Ba2HfMnO6 (Fm-3m)

Ba2HfMnO6 was built from Sr2ZrMnO6 (Fm-3m) by replacing Sr by Ba, then replacing Zr by Hf.

We optimised the atoms and lattice with plane-wave r2SCAN in our DFT code, keeping the symmetry. For comparison we relaxed it with the hybrid HSE06 (our DFT code) and PBEsol (our DFT code).

Computing times, on virtual CPUs of a shared AMD EPYC server
Method | k-points | One run
r2SCAN (our DFT code) | 8×8×8 | 98 s on 1 CPU
r2SCAN (VASP) | 8×8×8 | not given
PBEsol (our DFT code) | 8×8×8 | 50 s on 1 CPU
MN15-L (VASP) | 8×8×8 | not given
r2SCAN+rVV10 (our DFT code) | 8×8×8 | 29 s on 4 CPUs
HISS (our DFT code) | 8×8×8 | 29 s on 16 CPUs
HSE06 (our DFT code) | 8×8×8 | 32 s on 16 CPUs
HSE06 (VASP) | 4×4×4 | not given
PBEsol+DMFT (w2dynamics) | 12×12×12 | not given
One run is the wall time to compute the 10-atom cell from scratch, at fixed geometry with those k-points, plus any analysis of its bands, orbitals and charges, which differs between methods. DMFT's k-points and times are for primitive cells, which can have fewer atoms, and one run covers its bands and all the iterations of its loop.

The formation energy's elemental references include antiferromagnetic fcc Mn. Bulk Ba2HfMnO6 was computed with parallel spins. At its relaxed geometry under PBEsol, the lower of two antiparallel starts ends about 30 meV per magnetic atom lower, so the moment, gap and stability given are not the ground state's.

The crystal is cubic (Fm-3m). Its primitive cell in POSCAR format:
Ba2HfMnO6
1.0
0 4.0254 4.0254
4.0254 0 4.0254
4.0254 4.0254 0
O Mn Ba Hf
6 1 2 1
Direct
0.7595 0.2405 0.2405
0.2405 0.7595 0.7595
0.2405 0.7595 0.2405
0.7595 0.2405 0.7595
0.2405 0.2405 0.7595
0.7595 0.7595 0.2405
0 0 0
0.25 0.25 0.25
0.75 0.75 0.75
0.5 0.5 0.5

Hf has 6 O at 2.09 Å; Mn has 6 O at 1.94 Å.

Band gap (eV): r2SCAN gives 2.12, HSE06 gives 3.14, PBEsol gives 1.35
Formation energy (eV/atom): r2SCAN gives −3.100, HSE06 gives −2.834, PBEsol gives −2.880
Spin moment per atom (μB): r2SCAN gives 0.30, HSE06 gives 0.30, PBEsol gives 0.30
Volume per atom (Å³): r2SCAN gives 13.05, HSE06 gives 12.95, PBEsol gives 12.80
Bulk modulus (GPa): PBEsol gives 177
Shear modulus (GPa): PBEsol gives 112

In r2SCAN the valence edge is mainly O p. Dynamical mean-field theory (PBEsol+DMFT in w2dynamics; U = 6.8 eV and J = 0.76 eV on Mn d; a static U of 8 eV on O p) describes the paramagnet at 600 K. Such results depend on U and J, and a gap is typically 0.6 eV off. The paramagnet is an insulator, whose states are 64% Mn d just below the gap and 79% just above. It has a gap of about 2.4 eV and unscreened d moments of up to 3.0 μB.

At 0 K, r2SCAN finds no imaginary vibration at the zone centre.